Relaxed structures: PtIn2

Superlattices of PtIn2 and PtAl2 were built with (001) interfaces. Each has n planes of In and then n of Al, and n was varied. Each stands free: its atoms and lattice relaxed, so the two kinds of layer share one in-plane lattice. The two pure crystals are given unstrained, in the same structure.

PtIn2 (Fm-3m), relaxed in WC (GPAW):
{"group": "Fm-3m", "cell": {"a": 6.373}, "sites": [["In", "8c", 0.25, 0.25, 0.25], ["Pt", "4a", 0, 0, 0]]}

PtIn2 (Fm-3m), relaxed in r2SCAN+SOC (our DFT code):
{"group": "Fm-3m", "cell": {"a": 6.4}, "sites": [["In", "8c", 0.25, 0.25, 0.25], ["Pt", "4a", 0, 0, 0]]}

PtIn2 (Fm-3m), relaxed in MS-B86bl (VASP):
{"group": "Fm-3m", "cell": {"a": 6.399}, "sites": [["In", "8c", 0.25, 0.25, 0.25], ["Pt", "4a", 0, 0, 0]]}

PtIn2 (Fm-3m), relaxed in HSE06 (our DFT code):
{"group": "Fm-3m", "cell": {"a": 6.405}, "sites": [["In", "8c", 0.25, 0.25, 0.25], ["Pt", "4a", 0, 0, 0]]}

PtIn2 (Fm-3m), relaxed in HSE12s (our DFT code):
{"group": "Fm-3m", "cell": {"a": 6.397}, "sites": [["In", "8c", 0.25, 0.25, 0.25], ["Pt", "4a", 0, 0, 0]]}

PtAlIn (P4/nmm), 1 + 1 superlattice, relaxed in PBEsol (our DFT code):
{"group": "P4/nmm", "origin": 2, "cell": {"a": 4.304, "c": 6.233}, "sites": [["Al", "2b", 0.25, 0.75, 0.5], ["In", "2a", 0.25, 0.75, 0], ["Pt", "2c", 0.25, 0.25, 0.2838]]}

PtAlIn (P4/nmm), 1 + 1 superlattice, relaxed in WC (GPAW):
{"group": "P4/nmm", "origin": 2, "cell": {"a": 4.311, "c": 6.236}, "sites": [["Al", "2b", 0.25, 0.75, 0.5], ["In", "2a", 0.25, 0.75, 0], ["Pt", "2c", 0.25, 0.25, 0.2835]]}

PtAlIn (P4/nmm), 1 + 1 superlattice, relaxed in r2SCAN+SOC (our DFT code):
{"group": "P4/nmm", "origin": 2, "cell": {"a": 4.315, "c": 6.245}, "sites": [["Al", "2b", 0.25, 0.75, 0.5], ["In", "2a", 0.25, 0.75, 0], ["Pt", "2c", 0.25, 0.25, 0.2838]]}

PtAlIn (P4/nmm), 1 + 1 superlattice, relaxed in MS-B86bl (VASP):
{"group": "P4/nmm", "origin": 2, "cell": {"a": 4.328, "c": 6.235}, "sites": [["Al", "2b", 0.25, 0.75, 0.5], ["In", "2a", 0.25, 0.75, 0], ["Pt", "2c", 0.25, 0.25, 0.2831]]}

PtAlIn (P4/nmm), 1 + 1 superlattice, relaxed in HSE06 (our DFT code):
{"group": "P4/nmm", "origin": 2, "cell": {"a": 4.319, "c": 6.254}, "sites": [["Al", "2b", 0.25, 0.75, 0.5], ["In", "2a", 0.25, 0.75, 0], ["Pt", "2c", 0.25, 0.25, 0.2845]]}

PtAlIn (P4/nmm), 1 + 1 superlattice, relaxed in HSE12s (our DFT code):
{"group": "P4/nmm", "origin": 2, "cell": {"a": 4.314, "c": 6.244}, "sites": [["Al", "2b", 0.25, 0.75, 0.5], ["In", "2a", 0.25, 0.75, 0], ["Pt", "2c", 0.25, 0.25, 0.2844]]}

PtAlIn (P4/mmm), 2 + 2 superlattice, relaxed in PBEsol (our DFT code):
{"group": "P4/mmm", "cell": {"a": 4.317, "c": 12.408}, "sites": [["Al", "4i", 0, 0.5, 0.3852], ["In", "4i", 0, 0.5, 0.1355], ["Pt", "1c", 0.5, 0.5, 0], ["Pt", "1d", 0.5, 0.5, 0.5], ["Pt", "2g", 0, 0, 0.2788]]}

PtAlIn (P4/mmm), 2 + 2 superlattice, relaxed in MS-B86bl (VASP):
{"group": "P4/mmm", "cell": {"a": 4.335, "c": 12.446}, "sites": [["Al", "4i", 0, 0.5, 0.385], ["In", "4i", 0, 0.5, 0.1355], ["Pt", "1c", 0.5, 0.5, 0], ["Pt", "1d", 0.5, 0.5, 0.5], ["Pt", "2g", 0, 0, 0.2784]]}

PtAlIn (P4/mmm), 2 + 2 superlattice, relaxed in HSE06 (our DFT code):
{"group": "P4/mmm", "cell": {"a": 4.332, "c": 12.448}, "sites": [["Al", "4i", 0, 0.5, 0.3855], ["In", "4i", 0, 0.5, 0.1357], ["Pt", "1c", 0.5, 0.5, 0], ["Pt", "1d", 0.5, 0.5, 0.5], ["Pt", "2g", 0, 0, 0.2797]]}

PtAl2 (Fm-3m), relaxed in r2SCAN (our DFT code):
{"group": "Fm-3m", "cell": {"a": 5.905}, "sites": [["Al", "8c", 0.25, 0.25, 0.25], ["Pt", "4a", 0, 0, 0]]}

PtAl2 (Fm-3m), relaxed in WC (GPAW):
{"group": "Fm-3m", "cell": {"a": 5.911}, "sites": [["Al", "8c", 0.25, 0.25, 0.25], ["Pt", "4a", 0, 0, 0]]}

PtAl2 (Fm-3m), relaxed in r2SCAN+SOC (our DFT code):
{"group": "Fm-3m", "cell": {"a": 5.898}, "sites": [["Al", "8c", 0.25, 0.25, 0.25], ["Pt", "4a", 0, 0, 0]]}

PtAl2 (Fm-3m), relaxed in MS-B86bl (VASP):
{"group": "Fm-3m", "cell": {"a": 5.92}, "sites": [["Al", "8c", 0.25, 0.25, 0.25], ["Pt", "4a", 0, 0, 0]]}

PtAl2 (Fm-3m), relaxed in HSE06 (our DFT code):
{"group": "Fm-3m", "cell": {"a": 5.905}, "sites": [["Al", "8c", 0.25, 0.25, 0.25], ["Pt", "4a", 0, 0, 0]]}
